Relaxed structures: PbSnNb2O6

In PbSnNb2O6, every Pb atom was replaced by Sr or Ba. Each began in the structure of PbSnNb2O6, and the atoms and the lattice relaxed within its symmetry.

PbSnNb2O6 (P4/mmm), unstable to distortion according to a learned potential, relaxed in vdW-DF-C09 (SIESTA):
{"group": "P4/mmm", "cell": {"a": 4.047, "c": 8.084}, "sites": [["Nb", "2g", 0, 0, 0.2508], ["O", "1a", 0, 0, 0], ["O", "1b", 0, 0, 0.5], ["O", "4i", 0, 0.5, 0.2507], ["Pb", "1c", 0.5, 0.5, 0], ["Sn", "1d", 0.5, 0.5, 0.5]]}

SrSnNb2O6 (P4/mmm), unstable to distortion according to a learned potential, relaxed in PBEsol (VASP):
{"group": "P4/mmm", "cell": {"a": 4.019, "c": 8.044}, "sites": [["Nb", "2g", 0, 0, 0.2486], ["O", "1a", 0, 0, 0], ["O", "1b", 0, 0, 0.5], ["O", "4i", 0, 0.5, 0.2447], ["Sn", "1d", 0.5, 0.5, 0.5], ["Sr", "1c", 0.5, 0.5, 0]]}

SrSnNb2O6 (P4/mmm), unstable to distortion according to a learned potential, relaxed in vdW-DF-C09 (SIESTA):
{"group": "P4/mmm", "cell": {"a": 4.031, "c": 8.076}, "sites": [["Nb", "2g", 0, 0, 0.2482], ["O", "1a", 0, 0, 0], ["O", "1b", 0, 0, 0.5], ["O", "4i", 0, 0.5, 0.2432], ["Sn", "1d", 0.5, 0.5, 0.5], ["Sr", "1c", 0.5, 0.5, 0]]}

BaSnNb2O6 (P4/mmm), unstable to distortion according to a learned potential, relaxed in PBEsol (VASP):
{"group": "P4/mmm", "cell": {"a": 4.049, "c": 8.084}, "sites": [["Ba", "1c", 0.5, 0.5, 0], ["Nb", "2g", 0, 0, 0.252], ["O", "1a", 0, 0, 0], ["O", "1b", 0, 0, 0.5], ["O", "4i", 0, 0.5, 0.2524], ["Sn", "1d", 0.5, 0.5, 0.5]]}

BaSnNb2O6 (P4/mmm), unstable to distortion according to a learned potential, relaxed in vdW-DF-C09 (SIESTA):
{"group": "P4/mmm", "cell": {"a": 4.064, "c": 8.12}, "sites": [["Ba", "1c", 0.5, 0.5, 0], ["Nb", "2g", 0, 0, 0.252], ["O", "1a", 0, 0, 0], ["O", "1b", 0, 0, 0.5], ["O", "4i", 0, 0.5, 0.2521], ["Sn", "1d", 0.5, 0.5, 0.5]]}

BaSnNb2O6 (P4/mmm), held on the lattice of PbSnNb2O6, relaxed in PBEsol (VASP):
{"group": "P4/mmm", "cell": {"a": 4.031, "c": 8.05}, "sites": [["Ba", "1c", 0.5, 0.5, 0], ["Nb", "2g", 0, 0, 0.2519], ["O", "1a", 0, 0, 0], ["O", "1b", 0, 0, 0.5], ["O", "4i", 0, 0.5, 0.2525], ["Sn", "1d", 0.5, 0.5, 0.5]]}

BaSnNb2O6 (P4/mmm), held on the lattice of PbSnNb2O6, relaxed in vdW-DF-C09 (SIESTA):
{"group": "P4/mmm", "cell": {"a": 4.047, "c": 8.085}, "sites": [["Ba", "1c", 0.5, 0.5, 0], ["Nb", "2g", 0, 0, 0.2519], ["O", "1a", 0, 0, 0], ["O", "1b", 0, 0, 0.5], ["O", "4i", 0, 0.5, 0.2523], ["Sn", "1d", 0.5, 0.5, 0.5]]}
